Relaxed structures: SrCa2WN4

In SrCa2WN4, every W atom was replaced by Mo or Te. Each began in the structure of SrCa2WN4, and the atoms and the lattice relaxed within its symmetry.

SrCa2WN4 (Pmn21), relaxed in PBEsol (GPAW):
{"group": "Pmn2_1", "cell": {"a": 7.786, "b": 6.465, "c": 5.459}, "sites": [["Ca", "4b", 0.2449, 0.6739, 0.5018], ["N", "2a", 0, 0.2006, 0.8683], ["N", "2a", 0, 0.8968, 0.4682], ["N", "4b", 0.2042, 0.318, 0.4331], ["Sr", "2a", 0, 0.8434, 0.9949], ["W", "2a", 0, 0.1849, 0.5309]]}

SrCa2WN4 (Pmn21), relaxed in r2SCAN (VASP):
{"group": "Pmn2_1", "cell": {"a": 7.825, "b": 6.5, "c": 5.549}, "sites": [["Ca", "4b", 0.2448, 0.6736, 0.504], ["N", "2a", 0, 0.2022, 0.8651], ["N", "2a", 0, 0.8975, 0.4678], ["N", "4b", 0.2033, 0.3173, 0.4315], ["Sr", "2a", 0, 0.8446, 0.9965], ["W", "2a", 0, 0.1849, 0.5316]]}

SrCa2WN4 (Pmn21), relaxed in vdW-DF-cx (VASP):
{"group": "Pmn2_1", "cell": {"a": 7.863, "b": 6.456, "c": 5.434}, "sites": [["Ca", "4b", 0.2452, 0.6754, 0.4996], ["N", "2a", 0, 0.2005, 0.8725], ["N", "2a", 0, 0.8942, 0.4686], ["N", "4b", 0.2046, 0.3189, 0.4339], ["Sr", "2a", 0, 0.8395, 0.9933], ["W", "2a", 0, 0.185, 0.5306]]}

SrCa2WN4 (Pmn21), relaxed in vdW-DF2 (SIESTA):
{"group": "Pmn2_1", "cell": {"a": 7.894, "b": 6.592, "c": 5.75}, "sites": [["Ca", "4b", 0.2453, 0.672, 0.5098], ["N", "2a", 0, 0.2055, 0.8602], ["N", "2a", 0, 0.8965, 0.4659], ["N", "4b", 0.2038, 0.3177, 0.427], ["Sr", "2a", 0, 0.8474, 0.0011], ["W", "2a", 0, 0.1852, 0.5312]]}

SrCa2MoN4 (Pmn21), relaxed in PBEsol (GPAW):
{"group": "Pmn2_1", "cell": {"a": 7.8, "b": 6.471, "c": 5.393}, "sites": [["Ca", "4b", 0.2449, 0.6745, 0.4981], ["Mo", "2a", 0, 0.1852, 0.5313], ["N", "2a", 0, 0.1999, 0.8698], ["N", "2a", 0, 0.898, 0.4704], ["N", "4b", 0.2036, 0.3178, 0.4362], ["Sr", "2a", 0, 0.8435, 0.9919]]}

SrCa2MoN4 (Pmn21), relaxed in r2SCAN (VASP):
{"group": "Pmn2_1", "cell": {"a": 7.841, "b": 6.507, "c": 5.486}, "sites": [["Ca", "4b", 0.2447, 0.6741, 0.5006], ["Mo", "2a", 0, 0.1853, 0.532], ["N", "2a", 0, 0.2016, 0.8664], ["N", "2a", 0, 0.8986, 0.4699], ["N", "4b", 0.2026, 0.3171, 0.4344], ["Sr", "2a", 0, 0.8446, 0.9937]]}

SrCa2MoN4 (Pmn21), relaxed in vdW-DF-cx (VASP):
{"group": "Pmn2_1", "cell": {"a": 7.872, "b": 6.45, "c": 5.373}, "sites": [["Ca", "4b", 0.2452, 0.6761, 0.4964], ["Mo", "2a", 0, 0.1853, 0.5311], ["N", "2a", 0, 0.1998, 0.8724], ["N", "2a", 0, 0.896, 0.4706], ["N", "4b", 0.2034, 0.3183, 0.4372], ["Sr", "2a", 0, 0.8392, 0.9907]]}

SrCa2TeN4 (Pmn21), relaxed in PBEsol (GPAW):
{"group": "Pmn2_1", "cell": {"a": 7.857, "b": 6.448, "c": 5.692}, "sites": [["Ca", "4b", 0.2451, 0.6725, 0.5109], ["N", "2a", 0, 0.2077, 0.8702], ["N", "2a", 0, 0.8854, 0.4603], ["N", "4b", 0.2073, 0.3172, 0.423], ["Sr", "2a", 0, 0.8448, 0.0023], ["Te", "2a", 0, 0.1825, 0.5312]]}

SrCa2TeN4 (Pmn21), relaxed in r2SCAN (VASP):
{"group": "Pmn2_1", "cell": {"a": 7.9, "b": 6.481, "c": 5.744}, "sites": [["Ca", "4b", 0.2452, 0.6726, 0.5116], ["N", "2a", 0, 0.2084, 0.8673], ["N", "2a", 0, 0.8872, 0.4609], ["N", "4b", 0.2059, 0.3166, 0.4232], ["Sr", "2a", 0, 0.8451, 0.0027], ["Te", "2a", 0, 0.1828, 0.5315]]}

SrCa2TeN4 (Pmn21), relaxed in vdW-DF-cx (VASP):
{"group": "Pmn2_1", "cell": {"a": 7.941, "b": 6.442, "c": 5.672}, "sites": [["Ca", "4b", 0.2453, 0.6738, 0.5091], ["N", "2a", 0, 0.2082, 0.8745], ["N", "2a", 0, 0.8821, 0.461], ["N", "4b", 0.2081, 0.3178, 0.4234], ["Sr", "2a", 0, 0.8413, 0.0007], ["Te", "2a", 0, 0.1827, 0.5309]]}

SrCa2TeN4 (Pmn21), relaxed in vdW-DF2 (SIESTA):
{"group": "Pmn2_1", "cell": {"a": 8.127, "b": 6.661, "c": 5.906}, "sites": [["Ca", "4b", 0.2459, 0.6729, 0.5123], ["N", "2a", 0, 0.2078, 0.8766], ["N", "2a", 0, 0.8768, 0.4565], ["N", "4b", 0.2128, 0.3217, 0.4205], ["Sr", "2a", 0, 0.8438, 0.0033], ["Te", "2a", 0, 0.1832, 0.5301]]}
